Relaxed structures: ZnSnSb2

The amount of Al in ZnSnSb2 was varied, by putting it in place of one Sn atom in cells of 32 and 16 atoms. In each cell the atoms and the lattice relaxed.

ZnSnSb2 (I-42d), relaxed in MS2 (VASP):
{"group": "I-42d", "cell": {"a": 6.268, "c": 12.564}, "sites": [["Sb", "8d", 0.2219, 0.75, 0.125], ["Sn", "4b", 0, 0, 0.5], ["Zn", "4a", 0, 0, 0]]}

ZnSnSb2 (I-42d), relaxed in LDA (SIESTA):
{"group": "I-42d", "cell": {"a": 6.25, "c": 12.601}, "sites": [["Sb", "8d", 0.2222, 0.75, 0.125], ["Sn", "4b", 0, 0, 0.5], ["Zn", "4a", 0, 0, 0]]}

Al substituting for Sn in ZnSnSb2 (I-42d), 12.5% Al, relaxed in PBEsol (VASP) (doubtful: the k-mesh, or the interpolation on it, may be too coarse):
{"group": "I-4", "cell": {"a": 8.916, "c": 24.7}, "sites": [["Al", "2b", 0, 0, 0.5], ["Sb", "8g", 0.0125, 0.2523, 0.4412], ["Sb", "8g", 0.0134, 0.7635, 0.187], ["Sb", "8g", 0.014, 0.7636, 0.6868], ["Sb", "8g", 0.0142, 0.265, 0.9376], ["Sn", "2a", 0, 0, 0], ["Sn", "2c", 0, 0.5, 0.25], ["Sn", "2d", 0, 0.5, 0.75], ["Sn", "8g", 0.247, 0.7499, 0.3764], ["Zn", "4e", 0, 0, 0.25], ["Zn", "4f", 0, 0.5, 0.0021], ["Zn", "8g", 0.2448, 0.2516, 0.3765]]}

Al substituting for Sn in ZnSnSb2 (I-42d), 12.5% Al, relaxed in LDA (SIESTA) (doubtful: the k-mesh, or the interpolation on it, may be too coarse):
{"group": "I-4", "cell": {"a": 8.875, "c": 24.669}, "sites": [["Al", "2b", 0, 0, 0.5], ["Sb", "8g", 0.0119, 0.2515, 0.4414], ["Sb", "8g", 0.013, 0.7635, 0.187], ["Sb", "8g", 0.0142, 0.7633, 0.6867], ["Sb", "8g", 0.0143, 0.265, 0.9376], ["Sn", "2a", 0, 0, 0], ["Sn", "2c", 0, 0.5, 0.25], ["Sn", "2d", 0, 0.5, 0.75], ["Sn", "8g", 0.2471, 0.7501, 0.3765], ["Zn", "4e", 0, 0, 0.2502], ["Zn", "4f", 0, 0.5, 0.0024], ["Zn", "8g", 0.2442, 0.2521, 0.3767]]}

Al substituting for Sn in ZnSnSb2 (I-42d), 25% Al, relaxed in PBEsol (VASP):
16
Lattice="-3.1195 3.1196 -6.2738 3.1195 -3.1196 -6.2738 -6.1717 -6.1719 0" pbc="T T T"
Sn -3.086 -3.086 -12.536
Zn 0 0 -12.482
Sn -3.113 -6.196 -9.398
Zn -6.168 -3.129 -9.408
Zn -0.004 -3.043 -9.408
Sn -3.058 0.024 -9.398
Sb -4.702 -4.531 -7.777
Sb -1.47 -1.64 -7.777
Zn -3.086 -3.086 -6.327
Al 0 0 -6.258
Sb -4.507 -7.662 -4.787
Sb -1.665 1.49 -4.787
Sb -1.714 -4.629 -4.704
Sb -4.457 -1.543 -4.704
Sb -4.629 -4.828 -1.588
Sb -1.542 -1.344 -1.588

Al substituting for Sn in ZnSnSb2 (I-42d), 25% Al, relaxed in LDA (SIESTA):
16
Lattice="-3.1056 3.1058 -6.2635 3.1056 -3.1058 -6.2635 -6.1435 -6.1439 0" pbc="T T T"
Sn -3.072 -3.072 -12.517
Zn 0 0 -12.46
Sn -3.101 -6.17 -9.382
Zn -6.134 -3.124 -9.393
Zn -0.01 -3.02 -9.393
Sn -3.042 0.026 -9.382
Sb -4.681 -4.52 -7.759
Sb -1.462 -1.624 -7.759
Zn -3.072 -3.072 -6.319
Al 0 0 -6.246
Sb -4.49 -7.625 -4.783
Sb -1.653 1.481 -4.783
Sb -1.704 -4.608 -4.695
Sb -4.44 -1.536 -4.695
Sb -4.605 -4.808 -1.589
Sb -1.538 -1.336 -1.589
